La4AgVO8 (Cmmm)

The starting structure is that of LiLa4CoO8 (Cmmm), with Co replaced by V, and Li replaced by Ag.

Method
VASP relaxed the atoms and the lattice in PBE+U, with PBE PAW potentials (O, V_pv, Ag, La), a 520 eV cutoff, Gaussian smearing of 0.05 eV, U = 3.25 eV on V d and 4×3×3 k-points along the computed cell's own vectors. r2SCAN was run once at that geometry, with no U, from the same starting spins. The spins are collinear and spin–orbit coupling is left out, so no moment has an orbital part. An atom's moment is the part within a sphere round it, so the atoms' moments needn't add up to the cell's. In a test, such moments on V to Ni lay typically 0.2 to 0.4 μB from measured ordered moments. In a test, a search of spin orders like the one below ended with antiparallel spins for three in four known antiferromagnets, and with parallel ones for seven in eight ferromagnets.

Computing times, on virtual CPUs of a shared Intel Xeon server
Method | k-points | Work | Runs | Total CPU time
PBE+U (VASP) | 4×3×3 | 1 cell of 28 atoms, relaxed | 9 | 7.2 h
r2SCAN (VASP) | 4×3×3 | 1 cell of 28 atoms, fixed geometry | 1 | 2 h
A total includes any relaxation, mostly from another method's geometry, and further runs for band edges, spin states, other properties or references, whose cells and meshes can differ.

A machine-learned potential finds that the relaxed structure, once disturbed, distorts and gains about 139 meV per atom or more. The PBE+U formation energy is against the pure elements, each relaxed by the same method but with no U on V. It includes the fitted corrections of Wang et al. (2021) that the Materials Project uses: −0.687 eV for each O and −1.700 eV for each V. In a test on known compounds, such values lay typically 0.05 eV per atom from measured enthalpies, and over 0.18 in one case of ten. It doesn't show whether the crystal is stable against other compounds.

Structure
The crystal is orthorhombic (Cmmm). Its 28-atom cell in JSON:
{"lattice_angstrom": [[2.8543, -6.2436, 0.0], [5.7086, 0.0, -5.9723], [5.7086, 0.0, 5.9723]], "species": ["O", "O", "O", "O", "O", "O", "O", "O", "O", "O", "O", "O", "O", "O", "O", "O", "V", "V", "Ag", "Ag", "La", "La", "La", "La", "La", "La", "La", "La"], "fractional": [[0.3936, 0.9016, 0.4016], [0.6064, 0.0984, 0.5984], [0.6431, 0.0892, 0.0892], [0.3569, 0.4108, 0.4108], [0.0, 0.266, 0.4921], [0.0, 0.0079, 0.234], [0.0, 0.734, 0.5079], [0.0, 0.9921, 0.766], [0.3936, 0.4016, 0.9016], [0.6064, 0.5984, 0.0984], [0.6431, 0.5892, 0.5892], [0.3569, 0.9108, 0.9108], [0.0, 0.766, 0.9921], [0.0, 0.5079, 0.734], [0.0, 0.234, 0.0079], [0.0, 0.4921, 0.266], [0.0, 0.0, 0.0], [0.0, 0.5, 0.5], [0.0, 0.0, 0.5], [0.0, 0.5, 0.0], [0.7227, 0.3193, 0.3193], [0.2773, 0.1807, 0.1807], [0.2679, 0.183, 0.683], [0.7321, 0.817, 0.317], [0.7227, 0.8193, 0.8193], [0.2773, 0.6807, 0.6807], [0.2679, 0.683, 0.183], [0.7321, 0.317, 0.817]]}

Spin moments in μB, in the same order of atoms:
PBE+U: 0.00 0.00 −0.01 0.01 0.00 0.00 0.00 0.00 0.00 0.00 0.01 −0.01 0.00 0.00 0.00 0.00 1.82 −1.82 0.00 0.00 0.00 0.00 0.00 0.00 0.00 0.00 0.00 0.00
r2SCAN: 0.00 0.00 0.00 0.00 0.00 0.00 0.00 0.00 0.00 0.00 0.00 0.00 0.00 0.00 0.00 0.00 −1.74 1.74 0.00 0.00 0.00 0.00 0.00 0.00 0.00 0.00 0.00 0.00

Results
Net spin moment of the 28-atom cell: PBE+U gives 0.00 μB, r2SCAN gives 0.02 μB
Formation energy: PBE+U gives −3.012 eV/atom
Volume: PBE+U gives 15.20 Å³ per atom

In PBE+U the state given has antiparallel spins that cancel, and a gap at the computed k-points. Its spins started with sizes of 3 μB on V. The cell was doubled to hold this order. The crystal was first relaxed from a start with parallel spins, and two other patterns of signs were then tried at that geometry. The lower lay 2 meV per atom of V below the first state, so it was relaxed in its turn and is the one given. The first had parallel spins, with a net moment of 4.00 μB for this cell. So small a difference leaves the true order open. The relaxation kept the symmetry of the atoms and their starting spins. Any distortions of under 0.02 Å were then averaged out.